Monoclinic Al2B4N3P3 from first principles

Al2B4N3P3 was derived from Ga2B4N3P3 (Cm; itself made from BP by substitution) by replacing Ga by Al.

We optimised the atoms and lattice with plane-wave PBEsol in VASP, keeping the symmetry.

Computing times, on virtual CPUs of a shared server
Method | k-points | One run
PBEsol (VASP) | 10×10×4 | 4.4 min on 2 CPUs
One run is the wall time to compute the 12-atom cell from scratch, at fixed geometry with those k-points, plus any analysis of its bands, orbitals and charges, which differs between methods.

The density of states is a broadened average over interpolated bands, and can be 20% or more from the value at the Fermi level itself. The formation energy's elemental references include orthorhombic P.

Formation energy (eV/atom): PBEsol gives −0.517
Volume per atom (Å³): PBEsol gives 10.42
Density of states within 0.4 eV of E_F (states/eV per atom): PBEsol gives 0.09

It has no band gap in PBEsol. The machine-learned potential SevenNet-l3i5 has no result, as it relaxes the parent to another structure.

The crystal is monoclinic (Cm). Its primitive cell in POSCAR format:
Al2B4N3P3
1.0
5.725 -1.5057 -0.0059
5.725 1.5057 -0.0059
-2.0558 0 7.2552
B N P Al
4 3 3 2
Direct
0.269 0.269 0.9966
0.8696 0.8696 0.7715
0.6251 0.6251 0.7266
0.5555 0.5555 0.0991
0.7566 0.7566 0.8735
0.1093 0.1093 0.6077
0.8245 0.8245 0.5569
0.1578 0.1578 0.1551
0.4812 0.4812 0.8421
0.4203 0.4203 0.1988
0.2298 0.2298 0.4789
0.9511 0.9511 0.4432